Relaxed structures: In2AlAs3

Films of In2AlAs3 with (100) faces were cut to different thicknesses. Each has the bulk's composition, and bare surfaces. Indices refer to the conventional cell of the ordered crystal (I-4m2). On the cubic axes of the simpler crystal in which Al and In aren't told apart, (100) is of the type {110}. The in-plane lattice was held at the bulk's, and all atoms relaxed.

The (100) surface of In2AlAs3 (I-4m2), 4.2 Å film, relaxed in PBEsol (Quantum ESPRESSO):
12
Lattice="4.2047 0 0 0 17.8347 0 0 0 15.1025" pbc="T T F"
As 0 7.367 6.141
As 0 1.055 6.296
As 0 13.187 6.255
In 2.102 6.267 7.207
Al 2.102 0.19 7.307
In 2.102 12.063 7.3
In 0 3.146 7.802
Al 0 9.107 7.795
In 0 15.184 7.895
As 2.102 4.269 8.848
As 2.102 9.972 8.807
As 2.102 16.284 8.961

The (100) surface of In2AlAs3 (I-4m2), 6.3 Å film, relaxed in PBEsol (Quantum ESPRESSO):
18
Lattice="4.2047 0 0 0 17.8347 0 0 0 17.205" pbc="T T F"
As 0 1.326 6.236
As 0 13.441 6.191
As 0 7.639 6.327
Al 2.102 0.201 6.926
In 2.102 6.231 6.903
In 2.102 12.063 6.855
In 0 2.588 8.603
As 2.102 4.21 8.603
Al 0 8.678 8.603
As 2.102 10.08 8.603
In 0 14.615 8.603
As 2.102 16.246 8.603
Al 2.102 0.201 10.279
In 2.102 6.231 10.302
In 2.102 12.063 10.35
As 0 7.639 10.878
As 0 1.326 10.969
As 0 13.441 11.014

The (100) surface of In2AlAs3 (I-4m2), 8.4 Å film, relaxed in PBEsol (Quantum ESPRESSO):
24
Lattice="4.2047 0 0 0 17.8347 0 0 0 19.3075" pbc="T T F"
As 0 1.23 6.203
As 0 13.455 6.196
As 0 7.68 6.275
In 2.102 6.349 7.014
In 2.102 12.148 7.008
Al 2.102 0.211 7.051
In 0 2.717 8.394
Al 0 8.8 8.464
In 0 14.741 8.502
As 2.102 4.29 8.597
As 2.102 10.148 8.674
As 2.102 16.32 8.77
As 0 7.403 10.537
As 0 1.231 10.633
As 0 13.208 10.711
In 2.102 5.823 10.806
Al 2.102 17.718 10.843
In 2.102 11.635 10.914
In 0 3.231 12.299
Al 0 9.128 12.256
In 0 15.266 12.294
As 2.102 16.598 13.032
As 2.102 4.537 13.112
As 2.102 10.147 13.104
